Crystal record: Co2Al2Sn (P-3m1)

This crystal was built from Co2Al2Ge (P-3m1) by replacing Ge by Sn.

VASP relaxed the cell in r2SCAN, with PBE PAW potentials (Al, Co, Sn_d), a 500 eV cutoff, Gaussian smearing of 0.1 eV. That geometry also served for the hybrid HSE06 (VASP) and RPA@r2SCAN (VASP). A copy was also relaxed with PBEsol (VASP).

Computing times, on virtual CPUs of a shared AMD EPYC server
Method | k-points | One run
r2SCAN (VASP) | 11×11×8 | not given
PBEsol (VASP) | 11×11×8 | not given
LAK (VASP) | 11×11×8 | not given
r2SCAN-L (VASP) | 11×11×8 | not given
HSE06 (VASP) | 10×10×6 | not given
RPA@r2SCAN (VASP) | n/a | not given
PBEsol+DMFT (w2dynamics) | 14×14×10 | 6.8 min on 8 CPUs
One run is the wall time to compute the 5-atom cell from scratch, at fixed geometry with those k-points, plus any analysis of its bands, orbitals and charges, which differs between methods. HSE06 (VASP) takes its exact exchange from every second k-point along each axis. The RPA's time for a cell covers about twenty starts of its program, on the primitive cell and several k-meshes, which count as one run. DMFT's k-points and times are for primitive cells, which can have fewer atoms, and one run covers its bands and all the iterations of its loop.

The properties listed below are for a state with no moment on Co. The RPA's numerical error is about 5 meV per atom in a crystal with a clear gap and 15 in one without, or at times three times that, so it doesn't resolve smaller differences. Its formation energies count from magnetic elements whose own energies can be 0.1 to 0.2 eV per atom off. HSE06 tends to make a metal's bands too wide and its moments too large, so a GGA is often nearer to measurement. The density of states is a broadened average over interpolated bands, and can be 20% or more from the value at the Fermi level itself.

The crystal is trigonal (P-3m1). Its primitive cell in POSCAR format:
Co2Al2Sn
1.0
4.1637 0 0
-2.0819 3.6059 0
0 0 4.8929
Al Co Sn
2 2 1
Direct
0.3333 0.6667 0.6379
0.6667 0.3333 0.3621
0.3333 0.6667 0.1487
0.6667 0.3333 0.8513
0 0 0

At 0 K, the machine-learned potential PET-OMat-S finds no imaginary vibration in a supercell of 40 atoms.

Formation energy (eV/atom): r2SCAN gives −0.203, PBEsol gives −0.328, RPA@r2SCAN gives −0.241
Volume per atom (Å³): r2SCAN gives 14.69, PBEsol gives 14.62
Density of states at E_F (states/eV per atom): r2SCAN gives 0.67, HSE06 gives 0.43, PBEsol gives 0.69

It has no band gap in r2SCAN, and the states at the Fermi level are mainly Co d. It has none in HSE06 either. Dynamical mean-field theory (PBEsol+DMFT in w2dynamics; U = 7.3 eV and J = 0.88 eV on Co d) describes the paramagnet at 600 K. Such results depend on U and J. The paramagnet is a Fermi liquid. It has a mass enhancement of 1.3 and no large unscreened d moment.